Relaxed structures: NbWMo

Films of NbWMo with (11-20) faces were cut to different thicknesses. Each has the bulk's composition, and bare surfaces. The in-plane lattice was held at the bulk's, and all atoms relaxed.

The (11-20) surface of NbWMo (P3m1), 4.5 Å film, relaxed in PBEsol (VASP):
6
Lattice="2.7632 0 0 0 7.7731 0 0 0 15.2439" pbc="T T F"
Nb 0.931 6.464 6.461
Mo 1.849 1.342 6.646
W 2.747 3.854 6.656
Mo 1.849 5.228 8.598
W 2.747 7.74 8.588
Nb 0.931 2.577 8.783

The (11-20) surface of NbWMo (P3m1), 6.7 Å film, relaxed in PBEsol (VASP):
9
Lattice="2.7632 0 0 0 7.7731 0 0 0 17.4878" pbc="T T F"
Nb 0.94 6.472 6.472
Mo 1.82 1.302 6.605
W 0 3.891 6.604
Nb 0.926 2.59 8.744
Mo 1.87 5.202 8.744
W 2.737 7.745 8.744
Mo 1.82 1.302 10.883
W 0 3.891 10.884
Nb 0.94 6.472 11.016

The (11-20) surface of NbWMo (P3m1), 9.0 Å film, relaxed in PBEsol (VASP):
12
Lattice="2.7632 0 0 0 7.7731 0 0 0 19.7317" pbc="T T F"
Nb 0.944 6.471 6.479
Mo 1.829 1.314 6.608
W 2.747 3.881 6.612
Mo 1.857 5.186 8.725
W 2.745 7.763 8.718
Nb 0.93 2.591 8.765
Mo 1.857 1.3 11.007
W 2.745 3.876 11.014
Nb 0.93 6.477 10.966
Mo 1.829 5.2 13.123
W 2.747 7.768 13.12
Nb 0.944 2.584 13.253

The (11-20) surface of NbWMo (P3m1), 11.2 Å film, relaxed in PBEsol (VASP):
15
Lattice="2.7632 0 0 0 7.7731 0 0 0 21.9756" pbc="T T F"
Nb 0.945 6.472 6.463
Mo 1.824 1.311 6.603
W 2.752 3.884 6.608
Mo 1.863 5.195 8.724
W 2.736 7.755 8.722
Nb 0.93 2.588 8.753
Mo 1.837 1.287 10.988
W 2.758 3.895 10.988
Nb 0.937 6.479 10.988
Nb 0.93 2.588 13.222
Mo 1.863 5.195 13.252
W 2.736 7.755 13.254
Mo 1.824 1.311 15.373
W 2.752 3.884 15.367
Nb 0.945 6.472 15.513
